Orthorhombic HfZrNiGe4 from first principles

The starting structure is that of Hf2CuSi4 (Cmcm), with Cu replaced by Ni, Si replaced by Ge, and the Hf on one of its sites replaced by Zr.

VASP relaxed the atoms and the lattice in PBE, with PBE PAW potentials (Ni_pv, Ge_d, Zr_sv, Hf_pv), a 520 eV cutoff, Gaussian smearing of 0.1 eV and 7×7×7 k-points along the computed cell's own vectors. The spins are collinear and spin–orbit coupling is left out, so no moment has an orbital part. An atom's moment is the part within a sphere round it, so the atoms' moments needn't add up to the cell's.

Computing times, on virtual CPUs of a shared Intel Xeon server
Method | k-points | Work | Runs | Total CPU time
PBE (VASP) | 7×7×7 | 1 cell of 14 atoms, relaxed | 6 | 16 h
A total includes any relaxation, mostly from another method's geometry, and further runs for band edges, spin states, other properties or references, whose cells and meshes can differ.

The PBE formation energy is against the pure elements, each relaxed by the same method, and has no fitted corrections. In a test on known compounds, such values lay typically 0.05 eV per atom from measured enthalpies, and over 0.18 in one case of ten. It doesn't show whether the crystal is stable against other compounds.

The crystal is orthorhombic (Cmcm). Its 14-atom cell in fractional coordinates:
a, b, c = 3.803, 3.818, 16.599 Å; α, β, γ = 83.4°, 90°, 90°
Ni 0.75 0.2501 0.4998
Ni 0.25 0.7499 0.5002
Ge 0.75 0.528 0.9441
Ge 0.25 0.472 0.0559
Ge 0.75 0.3865 0.2271
Ge 0.25 0.6135 0.7729
Ge 0.75 0.1137 0.7726
Ge 0.25 0.8863 0.2274
Ge 0.75 0.7938 0.4124
Ge 0.25 0.2062 0.5876
Zr 0.75 0.6795 0.6409
Zr 0.25 0.3205 0.3591
Hf 0.75 0.9526 0.0948
Hf 0.25 0.0474 0.9052

Spin moments in μB, in the same order of atoms:
PBE: 0.00 0.00 0.00 0.00 0.00 0.00 0.00 0.00 0.00 0.00 0.00 0.00 0.00 0.00

Property | Method and value
Net spin moment of the 14-atom cell | PBE gives 0.00 μB
Formation energy | PBE gives −0.541 eV/atom
Volume | PBE gives 17.10 Å³ per atom

In PBE the state given has no atom with a moment of 0.1 μB or more, and no gap or one of under 0.1 eV. Its spins started with sizes of 1.5 μB on Ni. The crystal was first relaxed from a start with parallel spins, and two other patterns of signs were then tried at that geometry. Both ended with much the same moments as the first. An order that wasn't tried may lie lower. The relaxation kept the symmetry of the atoms and their starting spins. Any distortions of under 0.02 Å were then averaged out.